Relaxed structures: CaPtGe

Films of CaPtGe with (10-10) faces were cut to different thicknesses. Each has the bulk's composition, and bare surfaces. Indices refer to the conventional cell of the ordered crystal (P-62m). The in-plane lattice was held at the bulk's, and all atoms relaxed.

CaPtGe (P-62m), relaxed in PBEsol:
{"group": "P-62m", "cell": {"a": 7.014, "c": 4.024}, "sites": [["Ca", "3f", 0, 0.4127, 0], ["Ge", "3g", 0, 0.7499, 0.5], ["Pt", "1a", 0, 0, 0], ["Pt", "2d", "1/3", "2/3", 0.5]]}

The (10-10) surface of CaPtGe (P-62m), 6.1 Å film, relaxed in r2SCAN:
9
Lattice="7.0798 0 0 0 4.0341 0 0 0 18.0129" pbc="T T F"
Ca 5.047 0 6.54
Pt 7.053 2.017 7.224
Ge 2.597 2.017 7.605
Ca 0.679 0 9.006
Pt 3.611 0 9.006
Ge 5.256 2.017 9.006
Ge 2.597 2.017 10.408
Pt 7.053 2.017 10.789
Ca 5.047 0 11.472

The (10-10) surface of CaPtGe (P-62m), 6.1 Å film, relaxed in PBEsol:
9
Lattice="7.0135 0 0 0 4.0247 0 0 0 18.0129" pbc="T T F"
Ca 5.01 0 6.555
Pt 6.996 2.012 7.232
Ge 2.566 2.012 7.604
Ca 0.658 0 9.006
Pt 3.568 0 9.006
Ge 5.203 2.012 9.006
Ge 2.566 2.012 10.409
Pt 6.996 2.012 10.781
Ca 5.01 0 11.458

The (10-10) surface of CaPtGe (P-62m), 12.1 Å film, relaxed in r2SCAN:
18
Lattice="7.0798 0 0 0 4.0341 0 0 0 24.0851" pbc="T T F"
Ca 4.971 0 6.502
Pt 7.044 2.017 7.169
Ge 2.672 2.017 7.459
Ca 0.657 0 8.954
Ge 5.263 2.017 8.972
Pt 3.542 0 9.052
Ge 2.673 2.017 10.485
Pt 0.007 2.017 11.007
Ca 5.03 0 11.544
Ca 1.491 0 12.541
Pt 3.547 2.017 13.078
Ge 6.213 2.017 13.6
Pt 0.002 0 15.034
Ca 4.197 0 15.131
Ge 1.723 2.017 15.113
Ge 6.212 2.017 16.626
Pt 3.504 2.017 16.916
Ca 1.431 0 17.584

The (10-10) surface of CaPtGe (P-62m), 12.1 Å film, relaxed in PBEsol:
18
Lattice="7.0135 0 0 0 4.0247 0 0 0 24.0851" pbc="T T F"
Ca 4.953 0 6.551
Pt 7.006 2.012 7.213
Ge 2.632 2.012 7.496
Ca 0.636 0 8.999
Ge 5.216 2.012 9.004
Pt 3.506 0 9.065
Ge 2.644 2.012 10.499
Pt 7.007 2.012 11.027
Ca 4.974 0 11.549
Ca 1.468 0 12.536
Pt 3.501 2.012 13.058
Ge 6.151 2.012 13.586
Pt 7.012 0 15.02
Ca 4.143 0 15.086
Ge 1.709 2.012 15.081
Ge 6.138 2.012 16.589
Pt 3.499 2.012 16.872
Ca 1.446 0 17.534

The (10-10) surface of CaPtGe (P-62m), 18.2 Å film, relaxed in r2SCAN:
27
Lattice="7.0798 0 0 0 4.0341 0 0 0 30.1573" pbc="T T F"
Ca 4.962 0 6.474
Pt 7.033 2.017 7.146
Ge 2.676 2.017 7.406
Ca 0.651 0 8.927
Pt 3.531 0 9.018
Ge 5.258 2.017 8.952
Ge 2.637 2.017 10.454
Pt 7.068 2.017 10.988
Ca 5.012 0 11.499
Ca 1.482 0 12.529
Pt 3.566 2.017 13.07
Ge 6.245 2.017 13.55
Pt 0.007 0 15.079
Ca 4.188 0 15.079
Ge 1.761 2.017 15.079
Ge 6.245 2.017 16.607
Pt 3.566 2.017 17.087
Ca 1.482 0 17.628
Ca 5.012 0 18.659
Pt 7.068 2.017 19.17
Ge 2.637 2.017 19.703
Pt 3.531 0 21.139
Ca 0.651 0 21.23
Ge 5.258 2.017 21.205
Ge 2.676 2.017 22.751
Pt 7.033 2.017 23.011
Ca 4.962 0 23.683

The (10-10) surface of CaPtGe (P-62m), 18.2 Å film, relaxed in PBEsol:
27
Lattice="7.0135 0 0 0 4.0247 0 0 0 30.1573" pbc="T T F"
Ca 4.945 0 6.548
Pt 7 2.012 7.216
Ge 2.641 2.012 7.465
Ca 0.637 0 8.995
Ge 5.213 2.012 9.007
Pt 3.499 0 9.062
Ge 2.616 2.012 10.502
Pt 6.998 2.012 11.031
Ca 4.963 0 11.534
Ca 1.462 0 12.552
Pt 3.521 2.012 13.07
Ge 6.172 2.012 13.567
Ca 4.128 0 15.079
Pt 7.011 0 15.079
Ge 1.745 2.012 15.079
Ge 6.172 2.012 16.59
Pt 3.521 2.012 17.088
Ca 1.462 0 17.605
Ca 4.963 0 18.624
Pt 6.998 2.012 19.126
Ge 2.616 2.012 19.656
Pt 3.499 0 21.095
Ca 0.637 0 21.162
Ge 5.213 2.012 21.15
Ge 2.641 2.012 22.692
Pt 7 2.012 22.941
Ca 4.945 0 23.609
